Relaxed structures: Pb5Sn2Se2Te5

In Pb5Sn2Se2Te5, one Pb atom in 15 (site 5 of 5) was replaced by Na, Ga or Sb. All runs used one cell of 42 atoms, in which the atoms and the lattice relaxed.

Pb5Sn2Se2Te5 (Cm), relaxed in r2SCAN:
{"group": "Cm", "cell": {"a": 7.817, "b": 4.518, "c": 25.94, "beta": 95.84}, "sites": [["Pb", "2a", 0.0737, 0, 0.2223], ["Pb", "2a", 0.1434, 0.5, 0.9297], ["Pb", "2a", 0.2157, 0, 0.6476], ["Pb", "2a", 0.4264, 0.5, 0.7795], ["Pb", "2a", 0.4982, 0, 0.4972], ["Se", "2a", 0.0714, 0.5, 0.7128], ["Se", "2a", 0.4299, 0, 0.2877], ["Sn", "2a", 0.2816, 0.5, 0.3503], ["Sn", "2a", 0.3587, 0, 0.0759], ["Te", "2a", 0.0021, 0, 0.0045], ["Te", "2a", 0.1403, 0, 0.4208], ["Te", "2a", 0.2159, 0.5, 0.146], ["Te", "2a", 0.2851, 0, 0.8541], ["Te", "2a", 0.3575, 0.5, 0.5715]]}

Pb5Sn2Se2Te5 (Cm), relaxed in HSE06:
{"group": "Cm", "cell": {"a": 7.803, "b": 4.505, "c": 25.896, "beta": 95.77}, "sites": [["Pb", "2a", 0.002, 0.5, 0.5025], ["Pb", "2a", 0.0736, 0, 0.2199], ["Pb", "2a", 0.2846, 0.5, 0.3522], ["Pb", "2a", 0.3569, 0, 0.0699], ["Pb", "2a", 0.4272, 0.5, 0.7776], ["Se", "2a", 0.0696, 0.5, 0.7127], ["Se", "2a", 0.4281, 0, 0.2875], ["Sn", "2a", 0.1421, 0.5, 0.924], ["Sn", "2a", 0.219, 0, 0.6493], ["Te", "2a", 0.1421, 0, 0.4288], ["Te", "2a", 0.2143, 0.5, 0.146], ["Te", "2a", 0.2838, 0, 0.8545], ["Te", "2a", 0.359, 0.5, 0.5792], ["Te", "2a", 0.4976, 0.5, 0.9958]]}

Na substituting for Pb (site 5 of 5) in Pb5Sn2Se2Te5 (Cm), 1 in 15, relaxed in r2SCAN:
42
Lattice="6.7129 -3.8757 0.0196 0.0272 7.7984 -0.0098 -2.1812 1.2593 25.8456" pbc="T T T"
Pb 0.011 2.587 1.831
Pb 4.505 2.62 1.841
Na 2.251 -1.3 1.857
Te 0.033 5.193 3.747
Te 4.485 -2.589 3.763
Te 2.26 1.297 3.757
Pb -0.01 0.006 5.629
Pb 4.52 0.027 5.644
Pb 2.264 3.87 5.634
Se 2.258 -1.304 7.449
Se 0.028 2.596 7.422
Se 4.506 2.6 7.432
Pb 4.478 -2.585 9.076
Pb 2.259 1.277 9.071
Pb 0.051 5.204 9.061
Te 0.019 -0.011 11.088
Te 4.511 0.006 11.097
Te 2.277 3.889 11.087
Pb 2.258 -1.304 12.966
Pb 0.027 2.589 12.979
Pb 4.511 2.605 12.989
Te 4.501 -2.599 15.01
Te 2.285 1.287 14.994
Te 0.055 5.176 14.984
Sn 0.023 -0.013 16.8
Sn 4.517 0.003 16.81
Sn 2.283 3.885 16.801
Se 2.288 -1.321 18.422
Se 0.05 2.571 18.42
Se 4.539 2.594 18.43
Pb 4.512 -2.605 20.131
Pb 0.062 5.199 20.142
Pb 2.268 1.269 20.152
Te 0.068 -0.039 22.073
Te 4.541 -0.002 22.105
Te 2.3 3.867 22.095
Sn 0.06 2.584 23.942
Sn 2.307 -1.332 23.959
Sn 4.532 2.579 23.951
Te 4.535 -2.618 25.747
Te 2.317 1.271 25.714
Te 0.085 5.157 25.704

Na substituting for Pb (site 5 of 5) in Pb5Sn2Se2Te5 (Cm), 1 in 15, relaxed in PBEsol:
42
Lattice="6.6285 -3.827 0.0116 0.0211 7.6905 -0.0058 -2.1761 1.2564 25.5348" pbc="T T T"
Na 2.22 -1.281 1.828
Pb 0.008 2.561 1.835
Pb 4.435 2.576 1.841
Te 4.42 -2.552 3.714
Te 2.221 1.278 3.711
Te 0.024 5.128 3.705
Pb -0.01 0.006 5.591
Pb 4.452 0.02 5.598
Pb 2.23 3.825 5.593
Se 2.221 -1.282 7.339
Se 0.015 2.564 7.325
Se 4.437 2.568 7.331
Pb 4.421 -2.553 8.976
Pb 2.227 1.264 8.973
Pb 0.039 5.13 8.968
Te 0.007 -0.004 10.94
Te 4.442 0.009 10.944
Te 2.234 3.839 10.938
Pb 2.226 -1.285 12.822
Pb 0.023 2.556 12.835
Pb 4.447 2.566 12.84
Te 4.436 -2.561 14.807
Te 2.235 1.273 14.8
Te 0.036 5.118 14.794
Sn 0.022 -0.013 16.61
Sn 4.454 0 16.609
Sn 2.248 3.833 16.603
Se 2.231 -1.288 18.179
Se 0.027 2.547 18.182
Se 4.458 2.567 18.188
Pb 4.436 -2.561 19.883
Pb 2.237 1.267 19.893
Pb 0.042 5.12 19.887
Te 0.042 -0.024 21.796
Te 4.459 0.009 21.832
Te 2.242 3.825 21.826
Sn 2.246 -1.297 23.66
Sn 0.033 2.541 23.65
Sn 4.465 2.565 23.656
Te 4.438 -2.562 25.422
Te 2.265 1.271 25.393
Te 0.053 5.093 25.387

Ga substituting for Pb (site 5 of 5) in Pb5Sn2Se2Te5 (Cm), 1 in 15, relaxed in r2SCAN:
42
Lattice="6.7172 -3.8782 -0.0051 0.005 7.7651 0.0025 -2.2535 1.3011 25.8484" pbc="T T T"
Ga 2.253 -1.301 1.72
Pb 0.006 2.587 1.831
Pb 4.485 2.589 1.829
Te 4.394 -2.537 3.695
Te 2.236 1.217 3.702
Te 0.069 5.22 3.705
Pb -0.043 0.025 5.59
Pb 4.533 0.029 5.589
Pb 2.247 3.825 5.592
Se 2.224 -1.284 7.386
Se -0.011 2.592 7.401
Se 4.472 2.6 7.398
Pb 4.457 -2.573 9.043
Pb 2.242 1.278 9.046
Pb 0.019 5.185 9.048
Te -0.016 0.009 11.065
Te 4.469 0.01 11.062
Te 2.231 3.89 11.065
Pb 2.235 -1.29 12.957
Pb -0.001 2.589 12.974
Pb 4.48 2.593 12.971
Te 4.466 -2.578 14.978
Te 2.226 1.3 14.983
Te -0.008 5.187 14.986
Sn 0.001 0 16.806
Sn 4.481 0.004 16.793
Sn 2.242 3.882 16.796
Se 2.217 -1.28 18.446
Se 4.465 2.603 18.448
Se -0.016 2.597 18.451
Pb 4.473 -2.582 20.153
Pb 2.229 1.299 20.154
Pb -0.006 5.185 20.157
Te -0.016 0.009 22.13
Te 4.461 0.012 22.124
Te 2.225 3.896 22.127
Sn 2.26 -1.305 23.981
Sn -0.008 2.626 23.977
Sn 4.444 2.581 23.975
Te -2.198 1.269 25.8
Te 2.17 1.277 25.792
Te -0.016 5.247 25.795

Ga substituting for Pb (site 5 of 5) in Pb5Sn2Se2Te5 (Cm), 1 in 15, relaxed in PBEsol:
42
Lattice="6.6243 -3.8245 -0.005 0.0075 7.662 0.0025 -2.2223 1.283 25.5071" pbc="T T T"
Ga 2.211 -1.276 1.762
Pb 0 2.557 1.817
Pb 4.418 2.559 1.815
Te 4.315 -2.491 3.623
Te 2.21 1.175 3.629
Te 0.095 5.161 3.631
Pb -0.057 0.033 5.531
Pb 4.471 0.038 5.535
Pb 2.21 3.771 5.537
Se 2.199 -1.27 7.244
Se -0.004 2.552 7.284
Se 4.42 2.565 7.281
Pb 4.388 -2.533 8.935
Pb 2.206 1.263 8.938
Pb 0.017 5.12 8.941
Te -0.014 0.008 10.895
Te 4.418 0.01 10.894
Te 2.208 3.831 10.896
Pb 2.2 -1.27 12.799
Pb -0.003 2.56 12.823
Pb 4.414 2.56 12.821
Te 4.409 -2.546 14.764
Te 2.203 1.276 14.769
Te 0.003 5.116 14.772
Sn -0.01 0.006 16.607
Sn 4.412 0.011 16.591
Sn 2.204 3.836 16.594
Se 2.198 -1.269 18.177
Se -0.006 2.557 18.183
Se 4.414 2.564 18.18
Pb 4.411 -2.547 19.9
Pb 2.189 1.283 19.9
Pb -0.009 5.125 19.903
Te -0.008 0.005 21.833
Te 4.407 0.009 21.816
Te 2.203 3.841 21.818
Sn 2.236 -1.291 23.681
Sn 4.366 2.544 23.673
Sn -0.013 2.609 23.675
Te -2.148 1.24 25.464
Te 2.131 1.252 25.454
Te -0.011 5.191 25.457

Sb substituting for Pb (site 5 of 5) in Pb5Sn2Se2Te5 (Cm), 1 in 15, relaxed in r2SCAN:
42
Lattice="6.7302 -3.8857 -0.0365 -0.0084 7.7569 0.0182 -2.3478 1.3555 26.1436" pbc="T T T"
Te 0.073 -0.042 0.007
Sb 2.232 -1.289 1.738
Pb 4.483 2.582 1.836
Pb -0.003 2.583 1.854
Te 4.386 -2.532 3.73
Te 2.211 1.251 3.782
Te 0.014 5.217 3.8
Pb -0.023 0.013 5.726
Pb 4.49 0.016 5.689
Pb 2.223 3.86 5.708
Se 2.177 -1.257 7.495
Se -0.047 2.614 7.512
Se 4.435 2.605 7.494
Pb 4.467 -2.579 9.139
Pb 2.212 1.293 9.16
Pb -0.022 5.195 9.178
Te -0.063 0.036 11.203
Te 4.422 0.026 11.196
Te 2.18 3.914 11.214
Pb 2.209 -1.275 13.069
Pb -0.031 2.612 13.098
Pb 4.444 2.592 13.08
Te 4.414 -2.548 15.145
Te 2.174 1.334 15.161
Te -0.077 5.207 15.179
Sn -0.046 0.027 16.949
Sn 4.464 0.013 16.905
Sn 2.212 3.884 16.923
Se 2.144 -1.238 18.677
Se -0.105 2.617 18.676
Se 4.403 2.653 18.657
Pb 4.416 -2.549 20.248
Pb 2.174 1.319 20.291
Pb -0.064 5.215 20.309
Te -0.088 0.051 22.39
Te 4.373 0.061 22.377
Te 2.125 3.939 22.395
Sn 2.148 -1.24 24.098
Sn 4.377 2.609 24.142
Sn -0.079 2.662 24.16
Te 2.065 1.329 26.093
Te -0.127 5.304 26.111

Sb substituting for Pb (site 5 of 5) in Pb5Sn2Se2Te5 (Cm), 1 in 15, relaxed in PBEsol:
42
Lattice="6.6369 -3.8318 -0.0335 -0.0121 7.6427 0.0168 -2.3081 1.3326 25.791" pbc="T T T"
Sb 2.206 -1.274 1.787
Pb 4.411 2.543 1.807
Pb -0.009 2.551 1.824
Te 4.335 -2.503 3.647
Te 2.194 1.201 3.682
Te 0.045 5.142 3.699
Pb -0.032 0.019 5.69
Pb 4.412 0.017 5.661
Pb 2.179 3.813 5.678
Se 2.175 -1.256 7.34
Se -0.032 2.567 7.374
Se 4.386 2.555 7.357
Pb 4.389 -2.534 9.069
Pb 2.172 1.285 9.079
Pb -0.039 5.12 9.096
Te -0.046 0.027 11.031
Te 4.376 0.019 11.02
Te 2.159 3.844 11.037
Pb 2.165 -1.25 12.952
Pb -0.053 2.576 12.972
Pb 4.367 2.569 12.956
Te 4.367 -2.522 14.922
Te 2.151 1.303 14.938
Te -0.065 5.128 14.955
Sn -0.062 0.036 16.749
Sn 4.362 0.028 16.734
Sn 2.144 3.851 16.751
Se 2.144 -1.238 18.372
Se -0.074 2.583 18.382
Se 4.351 2.583 18.366
Pb 4.354 -2.514 20.022
Pb 2.137 1.31 20.047
Pb -0.078 5.137 20.064
Te 4.337 0.04 22.025
Te 2.122 3.866 22.042
Te -0.076 0.044 22.062
Sn 2.139 -1.235 23.823
Sn -0.086 2.617 23.846
Sn 4.315 2.577 23.83
Te -2.238 1.292 25.736
Te 2.054 1.291 25.704
Te -0.103 5.219 25.72

Sb substituting for Pb (site 5 of 5) in Pb5Sn2Se2Te5 (Cm), 1 in 15, relaxed in HSE06:
42
Lattice="6.7322 -3.8869 -0.005 -0.0014 7.7714 0.0025 -2.2578 1.3035 25.9018" pbc="T T T"
Te 0.087 -0.05 0.002
Te 4.393 -0.052 0
Te 2.241 3.993 0.003
Sb 2.242 -1.294 1.707
Pb -0.001 2.59 1.85
Pb 4.488 2.59 1.847
Te 4.417 -2.55 3.74
Te 2.239 1.226 3.745
Te 0.057 5.22 3.748
Pb -0.016 0.009 5.664
Pb 4.504 0.009 5.659
Pb 2.243 3.866 5.662
Se 2.234 -1.29 7.418
Se -0.01 2.594 7.45
Se 4.479 2.596 7.447
Pb 4.48 -2.587 9.077
Pb 2.243 1.289 9.08
Pb 0.003 5.185 9.083
Te -0.01 0.006 11.11
Te 4.478 0.005 11.108
Te 2.233 3.891 11.11
Pb 2.243 -1.295 12.966
Pb -0.002 2.59 12.969
Pb 4.486 2.591 12.967
Te 4.481 -2.587 15.022
Te 2.231 1.3 15.025
Te -0.012 5.189 15.028
Sn 0.003 -0.001 16.764
Sn 4.491 -0.001 16.781
Sn 2.245 3.883 16.784
Se 2.24 -1.293 18.511
Se -0.014 2.613 18.512
Se 4.461 2.59 18.51
Pb 4.479 -2.586 20.092
Pb 2.24 1.3 20.095
Pb -0.007 5.181 20.098
Te 4.473 0.008 22.18
Te 2.228 3.894 22.182
Te -0.019 0.011 22.257
Sn 2.243 -1.295 23.917
Sn -0.012 2.611 23.924
Sn 4.464 2.589 23.922
